Relaxed structures: TiNbNi2Si4

In TiNbNi2Si4, one Si atom in 16 (site 2 of 3) was replaced by Ga, Ge or As. All runs used one cell of 32 atoms, in which the atoms and the lattice relaxed.

TiNbNi2Si4 (P4mm), relaxed in PBEsol:
{"group": "P4mm", "cell": {"a": 3.551, "c": 8.429}, "sites": [["Nb", "1b", 0.5, 0.5, 0.4669], ["Ni", "2c", 0, 0.5, 0.7407], ["Si", "1a", 0, 0, 0.5671], ["Si", "1b", 0.5, 0.5, 0.914], ["Si", "2c", 0, 0.5, 0.2303], ["Ti", "1a", 0, 0, 0.9997]]}

TiNbNi2Si4 (P4mm), relaxed in HSE06:
{"group": "P4mm", "cell": {"a": 3.548, "c": 8.482}, "sites": [["Nb", "1b", 0.5, 0.5, 0.4654], ["Ni", "2c", 0, 0.5, 0.7404], ["Si", "1a", 0, 0, 0.5685], ["Si", "1b", 0.5, 0.5, 0.9122], ["Si", "2c", 0, 0.5, 0.231], ["Ti", "1a", 0, 0, 0.0008]]}

Ga substituting for Si (site 2 of 3) in TiNbNi2Si4 (P4mm), 1 in 16, relaxed in PBEsol:
{"group": "I4mm", "cell": {"a": 7.117, "c": 16.85}, "sites": [["Ga", "2a", 0, 0, 0.2842], ["Nb", "2a", 0, 0, 0.0174], ["Nb", "2a", 0, 0, 0.516], ["Nb", "4b", 0, 0.5, 0.0159], ["Ni", "8d", 0, 0.2498, 0.3802], ["Ni", "8d", 0, 0.2505, 0.8804], ["Si", "2a", 0, 0, 0.7939], ["Si", "4b", 0, 0.5, 0.2939], ["Si", "8c", 0.2499, 0.2499, 0.4668], ["Si", "8d", 0, 0.2498, 0.6344], ["Si", "8d", 0, 0.2504, 0.1355], ["Ti", "8c", 0.2442, 0.2442, 0.7501]]}

Ga substituting for Si (site 2 of 3) in TiNbNi2Si4 (P4mm), 1 in 16, relaxed in r2SCAN:
{"group": "I4mm", "cell": {"a": 7.133, "c": 17.036}, "sites": [["Ga", "2a", 0, 0, 0.2857], ["Nb", "2a", 0, 0, 0.018], ["Nb", "2a", 0, 0, 0.5163], ["Nb", "4b", 0, 0.5, 0.0164], ["Ni", "8d", 0, 0.2498, 0.3802], ["Ni", "8d", 0, 0.2507, 0.8806], ["Si", "2a", 0, 0, 0.7958], ["Si", "4b", 0, 0.5, 0.296], ["Si", "8c", 0.2499, 0.2499, 0.4654], ["Si", "8d", 0, 0.2498, 0.6341], ["Si", "8d", 0, 0.2503, 0.1353], ["Ti", "8c", 0.2436, 0.2436, 0.7494]]}

Ga substituting for Si (site 2 of 3) in TiNbNi2Si4 (P4mm), 1 in 16, relaxed in HSE06:
{"group": "I4mm", "cell": {"a": 7.112, "c": 16.984}, "sites": [["Ga", "2a", 0, 0, 0.2847], ["Nb", "2a", 0, 0, 0.0186], ["Nb", "2a", 0, 0, 0.5166], ["Nb", "4b", 0, 0.5, 0.0167], ["Ni", "8d", 0, 0.2493, 0.3802], ["Ni", "8d", 0, 0.2511, 0.8808], ["Si", "2a", 0, 0, 0.7944], ["Si", "4b", 0, 0.5, 0.2959], ["Si", "8c", 0.25, 0.25, 0.466], ["Si", "8d", 0, 0.2498, 0.6338], ["Si", "8d", 0, 0.2503, 0.1353], ["Ti", "8c", 0.2424, 0.2424, 0.7493]]}

Ge substituting for Si (site 2 of 3) in TiNbNi2Si4 (P4mm), 1 in 16, relaxed in PBEsol:
{"group": "I4mm", "cell": {"a": 7.111, "c": 16.896}, "sites": [["Ge", "2a", 0, 0, 0.2893], ["Nb", "2a", 0, 0, 0.0167], ["Nb", "2a", 0, 0, 0.5165], ["Nb", "4b", 0, 0.5, 0.0164], ["Ni", "8d", 0, 0.2496, 0.8798], ["Ni", "8d", 0, 0.2519, 0.3811], ["Si", "2a", 0, 0, 0.7935], ["Si", "4b", 0, 0.5, 0.2936], ["Si", "8c", 0.2497, 0.2497, 0.9667], ["Si", "8d", 0, 0.2497, 0.6345], ["Si", "8d", 0, 0.2508, 0.1344], ["Ti", "8c", 0.2482, 0.2482, 0.7497]]}

Ge substituting for Si (site 2 of 3) in TiNbNi2Si4 (P4mm), 1 in 16, relaxed in r2SCAN:
{"group": "I4mm", "cell": {"a": 7.129, "c": 17.081}, "sites": [["Ge", "2a", 0, 0, 0.291], ["Nb", "2a", 0, 0, 0.0171], ["Nb", "2a", 0, 0, 0.517], ["Nb", "4b", 0, 0.5, 0.0169], ["Ni", "8d", 0, 0.2495, 0.8799], ["Ni", "8d", 0, 0.2521, 0.3812], ["Si", "2a", 0, 0, 0.7954], ["Si", "4b", 0, 0.5, 0.2957], ["Si", "8c", 0.2497, 0.2497, 0.9654], ["Si", "8d", 0, 0.2497, 0.6341], ["Si", "8d", 0, 0.2508, 0.1341], ["Ti", "8c", 0.2481, 0.2481, 0.749]]}

Ge substituting for Si (site 2 of 3) in TiNbNi2Si4 (P4mm), 1 in 16, relaxed in HSE06:
{"group": "I4mm", "cell": {"a": 7.108, "c": 17.001}, "sites": [["Ge", "2a", 0, 0, 0.29], ["Nb", "2a", 0, 0, 0.0173], ["Nb", "2a", 0, 0, 0.5174], ["Nb", "4b", 0, 0.5, 0.0172], ["Ni", "8d", 0, 0.2491, 0.8799], ["Ni", "8d", 0, 0.2525, 0.3814], ["Si", "2a", 0, 0, 0.7942], ["Si", "4b", 0, 0.5, 0.2947], ["Si", "8c", 0.2498, 0.2498, 0.9659], ["Si", "8d", 0, 0.2496, 0.6341], ["Si", "8d", 0, 0.2508, 0.134], ["Ti", "8c", 0.2483, 0.2483, 0.7492]]}

As substituting for Si (site 2 of 3) in TiNbNi2Si4 (P4mm), 1 in 16, spin-polarized, relaxed in PBEsol:
{"group": "I4mm", "cell": {"a": 7.101, "c": 16.971}, "sites": [["As", "2a", 0, 0, 0.2923], ["Nb", "2a", 0, 0, 0.0159], ["Nb", "2a", 0, 0, 0.5177], ["Nb", "4b", 0, 0.5, 0.0168], ["Ni", "8d", 0, 0.2486, 0.8793], ["Ni", "8d", 0, 0.2535, 0.382], ["Si", "2a", 0, 0, 0.7934], ["Si", "4b", 0, 0.5, 0.2942], ["Si", "8c", 0.2493, 0.2493, 0.9668], ["Si", "8d", 0, 0.2496, 0.6345], ["Si", "8d", 0, 0.2509, 0.1331], ["Ti", "8c", 0.248, 0.248, 0.2491]]}

As substituting for Si (site 2 of 3) in TiNbNi2Si4 (P4mm), 1 in 16, spin-polarized, relaxed in r2SCAN (doubtful):
{"group": "I4mm", "cell": {"a": 7.118, "c": 17.188}, "sites": [["As", "2a", 0, 0, 0.2936], ["Nb", "2a", 0, 0, 0.0166], ["Nb", "2a", 0, 0, 0.5176], ["Nb", "4b", 0, 0.5, 0.017], ["Ni", "8d", 0, 0.2497, 0.8797], ["Ni", "8d", 0, 0.2522, 0.3821], ["Si", "2a", 0, 0, 0.7957], ["Si", "4b", 0, 0.5, 0.2959], ["Si", "8c", 0.2492, 0.2492, 0.9659], ["Si", "8d", 0, 0.2496, 0.634], ["Si", "8d", 0, 0.2509, 0.1329], ["Ti", "8c", 0.2491, 0.2491, 0.2481]]}

As substituting for Si (site 2 of 3) in TiNbNi2Si4 (P4mm), 1 in 16, spin-polarized, relaxed in HSE06 (doubtful):
{"group": "I4mm", "cell": {"a": 7.112, "c": 17.105}, "sites": [["As", "2a", 0, 0, 0.2941], ["Nb", "2a", 0, 0, 0.0167], ["Nb", "2a", 0, 0, 0.5175], ["Nb", "4b", 0, 0.5, 0.017], ["Ni", "8d", 0, 0.2499, 0.8797], ["Ni", "8d", 0, 0.2517, 0.3819], ["Si", "2a", 0, 0, 0.7955], ["Si", "4b", 0, 0.5, 0.2956], ["Si", "8c", 0.249, 0.249, 0.9666], ["Si", "8d", 0, 0.2497, 0.6338], ["Si", "8d", 0, 0.2509, 0.1331], ["Ti", "8c", 0.2498, 0.2498, 0.2478]]}
